Computed properties of Cs3KV4N8 (P-4m2)

Cs3KV4N8 was derived from CsVN2 (Fd-3m) by replacing 25% of the Cs by K in an ordered pattern.

How was it computed?
VASP relaxed the cell in HSE06, with PBE PAW potentials (N, K_sv, V_sv, Cs_sv), a 520 eV cutoff, Gaussian smearing of 0.02 eV, 25% exact exchange screened at 0.2 1/Å, and energies, forces and stresses corrected to twice the k-points along each axis by r2SCAN's change. A copy was also relaxed with r2SCAN (VASP), the machine-learned potential MACE-MPA-0 and OFR2 (VASP).

Computing times, on virtual CPUs of a shared Intel Xeon server
Method | k-points | One run
HSE06 (VASP) | 3×3×2 | 8.4 min on 16 CPUs
r2SCAN (VASP) | 4×4×3 | 4.4 min on 2 CPUs
OFR2 (VASP) | 4×4×3 | 3.1 min on 2 CPUs
mBJ (VASP) | 4×4×3 | 38 min on 1 CPU
DD-PBE0 (VASP) | 3×3×2 | 3.2 min on 16 CPUs
MACE-MPA-0 | n/a | under 1 s on 1 CPU
One run is the wall time to compute the 16-atom cell from scratch, at fixed geometry with those k-points, plus any analysis of its bands, orbitals and charges, which differs between methods. One run of DD-PBE0 (VASP) leaves out the run for its permittivity. Semilocal runs correct the energies, forces and stresses of HSE06 (VASP) for a coarse k-mesh, and a single run's time leaves them out.

OFR2 is an orbital-free form of r2SCAN, made for metals, which takes the density's Laplacian in place of the kinetic energy density. OFR2 typically makes a semiconductor's gap 1.0 eV too narrow. The HSE06 k-mesh is coarse, which can put its gap about 0.05 eV off.

Where are the atoms?
data_Cs3KV4N8
_symmetry_space_group_name_H-M 'P-4m2'
_symmetry_Int_Tables_number 115
_cell_length_a 5.835
_cell_length_b 5.835
_cell_length_c 8.251
_cell_angle_alpha 90
_cell_angle_beta 90
_cell_angle_gamma 90
loop_
_atom_site_label
_atom_site_fract_x
_atom_site_fract_y
_atom_site_fract_z
N1 0 0.2493 0.374
N2 0.2492 0.5 0.1241
V1 0 0.5 0.2494
V2 0 0 0.5
V3 0.5 0.5 0
K1 0 0 0
Cs1 0.5 0.5 0.5
Cs2 0.5 0 0.2433

What does the calculation predict?
Method | Band gap (eV) | Formation energy (eV/atom) | Volume per atom (Å³) | Harmonic-mean electron mass (m_e)
HSE06 | 1.26 | −0.836 | 17.56 | n/a
r2SCAN | 0.75 | −0.983 | 17.86 | 0.256
MACE-MPA-0 | n/a | −0.762 | 18.31 | n/a
OFR2 | 0.61 | −0.979 | 17.73 | 0.228

In HSE06 the gap is nearly direct in this ordered cell; the conduction edge is mainly V d.

What is known of its stability?
At 0 K, MACE-MPA-0 finds it unstable, with imaginary vibration at the zone centre (down to 37i cm⁻¹).